Relaxed structures: GaAlPAs

In GaAlPAs, one P atom in 9 was replaced by Si, Ge or Te. All runs used one cell of 36 atoms, in which the atoms and the lattice relaxed.

GaAlPAs (P3m1), relaxed in r2SCAN (VASP):
{"group": "P3m1", "cell": {"a": 3.927, "c": 6.462}, "sites": [["Al", "1c", "2/3", "1/3", 0.9915], ["As", "1c", "2/3", "1/3", 0.3729], ["Ga", "1b", "1/3", "2/3", 0.5081], ["P", "1b", "1/3", "2/3", 0.8755]]}

Si substituting for P in GaAlPAs (P3m1), 1 in 9, spin-polarized, relaxed in r2SCAN (VASP):
{"group": "R3m", "cell": {"a": 11.801, "c": 19.443}, "sites": [["Al", "9b", 0.1088, 0.5544, 0.7752], ["Al", "9b", 0.1101, 0.555, 0.4407], ["Al", "9b", 0.1111, 0.5556, 0.1079], ["As", "9b", 0.1093, 0.5547, 0.9025], ["As", "9b", 0.1108, 0.5554, 0.2354], ["As", "9b", 0.111, 0.222, 0.9008], ["Ga", "3a", 0, 0, 0.2799], ["Ga", "3a", 0, 0, 0.6141], ["Ga", "3a", 0, 0, 0.9488], ["Ga", "18c", 0.0007, 0.3326, 0.9478], ["P", "3a", 0, 0, 0.4025], ["P", "3a", 0, 0, 0.7363], ["P", "18c", 0.0006, 0.3348, 0.0697], ["Si", "3a", 0, 0, 0.0704]]}

Si substituting for P in GaAlPAs (P3m1), 1 in 9, spin-polarized, relaxed in PBEsol (Quantum ESPRESSO):
{"group": "R3m", "cell": {"a": 11.79, "c": 19.402}, "sites": [["Al", "9b", 0.1089, 0.5545, 0.775], ["Al", "9b", 0.1099, 0.555, 0.4405], ["Al", "9b", 0.1111, 0.5555, 0.1077], ["As", "9b", 0.1094, 0.5547, 0.9024], ["As", "9b", 0.1109, 0.5555, 0.2355], ["As", "9b", 0.111, 0.2219, 0.9009], ["Ga", "3a", 0, 0, 0.28], ["Ga", "3a", 0, 0, 0.6143], ["Ga", "3a", 0, 0, 0.9488], ["Ga", "18c", 0.0006, 0.3345, 0.6145], ["P", "3a", 0, 0, 0.4025], ["P", "3a", 0, 0, 0.7364], ["P", "18c", 0.0007, 0.3348, 0.0697], ["Si", "3a", 0, 0, 0.0705]]}

Ge substituting for P in GaAlPAs (P3m1), 1 in 9, spin-polarized, relaxed in r2SCAN (VASP):
{"group": "R3m", "cell": {"a": 11.807, "c": 19.453}, "sites": [["Al", "9b", 0.1073, 0.5537, 0.7755], ["Al", "9b", 0.1099, 0.555, 0.4407], ["Al", "9b", 0.1111, 0.2222, 0.4413], ["As", "9b", 0.1091, 0.5546, 0.9026], ["As", "9b", 0.1108, 0.5554, 0.5674], ["As", "9b", 0.1109, 0.5554, 0.2354], ["Ga", "3a", 0, 0, 0.2797], ["Ga", "3a", 0, 0, 0.6142], ["Ga", "3a", 0, 0, 0.9476], ["Ga", "18c", 0.0006, 0.3326, 0.9478], ["Ge", "3a", 0, 0, 0.0708], ["P", "3a", 0, 0, 0.4025], ["P", "3a", 0, 0, 0.7364], ["P", "18c", 0.0006, 0.335, 0.0696]]}

Ge substituting for P in GaAlPAs (P3m1), 1 in 9, spin-polarized, relaxed in PBEsol (Quantum ESPRESSO):
{"group": "R3m", "cell": {"a": 11.799, "c": 19.415}, "sites": [["Al", "9b", 0.1072, 0.5536, 0.7753], ["Al", "9b", 0.1098, 0.5549, 0.4405], ["Al", "9b", 0.1111, 0.2222, 0.4411], ["As", "9b", 0.1092, 0.5546, 0.9026], ["As", "9b", 0.1109, 0.5554, 0.5675], ["As", "9b", 0.111, 0.5555, 0.2355], ["Ga", "3a", 0, 0, 0.2799], ["Ga", "3a", 0, 0, 0.6144], ["Ga", "3a", 0, 0, 0.9476], ["Ga", "18c", 0.0005, 0.3327, 0.9479], ["Ge", "3a", 0, 0, 0.0709], ["P", "3a", 0, 0, 0.4024], ["P", "3a", 0, 0, 0.7365], ["P", "18c", 0.0007, 0.335, 0.0696]]}

Te substituting for P in GaAlPAs (P3m1), 1 in 9, relaxed in r2SCAN (VASP):
{"group": "R3m", "cell": {"a": 11.891, "c": 19.501}, "sites": [["Al", "9b", 0.0854, 0.5427, 0.1134], ["Al", "9b", 0.1102, 0.2205, 0.7751], ["Al", "9b", 0.1106, 0.5553, 0.7745], ["As", "9b", 0.106, 0.553, 0.9009], ["As", "9b", 0.1086, 0.5543, 0.2378], ["As", "9b", 0.1102, 0.2205, 0.9019], ["Ga", "3a", 0, 0, 0.2641], ["Ga", "3a", 0, 0, 0.613], ["Ga", "3a", 0, 0, 0.9476], ["Ga", "18c", 0.0012, 0.3359, 0.6139], ["P", "3a", 0, 0, 0.0701], ["P", "3a", 0, 0, 0.7357], ["P", "18c", 0.0034, 0.3338, 0.7361], ["Te", "3a", 0, 0, 0.4024]]}

Te substituting for P in GaAlPAs (P3m1), 1 in 9, relaxed in PBEsol (Quantum ESPRESSO):
{"group": "R3m", "cell": {"a": 11.883, "c": 19.464}, "sites": [["Al", "9b", 0.0853, 0.5427, 0.7801], ["Al", "9b", 0.1102, 0.2205, 0.4416], ["Al", "9b", 0.1107, 0.5554, 0.441], ["As", "9b", 0.1056, 0.5528, 0.5677], ["As", "9b", 0.1088, 0.5544, 0.9048], ["As", "9b", 0.1102, 0.2203, 0.5687], ["Ga", "3a", 0, 0, 0.2799], ["Ga", "3a", 0, 0, 0.6145], ["Ga", "3a", 0, 0, 0.9306], ["Ga", "18c", 0.0012, 0.3359, 0.2806], ["P", "3a", 0, 0, 0.4023], ["P", "3a", 0, 0, 0.7368], ["P", "18c", 0.0035, 0.334, 0.4026], ["Te", "3a", 0, 0, 0.069]]}
